Tetragonal Au5InSnBi from first principles

Au5InSnBi was built from Ag5InSnBi (P4/mmm; itself made from Ag3In by substitution) by replacing Ag by Au.

Method
VASP relaxed the cell in r2SCAN, with PBE PAW potentials (In_d, Sn_d, Au, Bi_d), a 500 eV cutoff, Gaussian smearing of 0.1 eV. A copy was also relaxed with PBEsol (VASP) and the machine-learned potential SevenNet-0.

Computing times, on virtual CPUs of a shared Intel Xeon server
Method | k-points | One run
r2SCAN (VASP) | 8×8×4 | not given
r2SCAN (GPAW) | 8×8×4 | 1.9 min on 8 CPUs
PBEsol (VASP) | 8×8×4 | not given
SCAN (VASP) | 8×8×4 | not given
SCAN+rVV10 (VASP) | 8×8×4 | not given
SevenNet-0 | n/a | under 1 s on 1 CPU
One run is the wall time to compute the 8-atom cell from scratch, at fixed geometry with those k-points, plus any analysis of its bands, orbitals and charges, which differs between methods.

A machine-learned potential finds that this structure, once disturbed, distorts and gains at least 44 meV per atom. The density of states is a broadened average over interpolated bands, and can be 20% or more from the value at the Fermi level itself.

Structure
The crystal is tetragonal (P4/mmm). Its primitive cell in extended XYZ format, in Å:
8
Lattice="4.5588 0 0 0 4.5588 0 0 0 8.0119" pbc="T T T"
Au 0 2.279 6.206
Au 2.279 0 6.206
Au 2.279 2.279 0
Au 0 2.279 1.806
Au 2.279 0 1.806
In 0 0 0
Sn 2.279 2.279 4.006
Bi 0 0 4.006

Properties
Property | Method and value
Formation energy (eV/atom) | r2SCAN gives 0.028, PBEsol gives −0.024, SevenNet-0 gives −0.028
Volume per atom (Å³) | r2SCAN gives 20.81, PBEsol gives 20.13, SevenNet-0 gives 21.55
Density of states at E_F (states/eV per atom) | r2SCAN gives 0.27, PBEsol gives 0.29

It has no band gap in r2SCAN. With 11×11×6 k-points in place of 8×8×4, r2SCAN gives a density of states at E_F of 0.35 states/eV per atom.

Stability
At 0 K, SevenNet-0 finds it unstable, with imaginary vibration at the zone centre (down to 36i cm⁻¹). In r2SCAN it is unstable against its elements.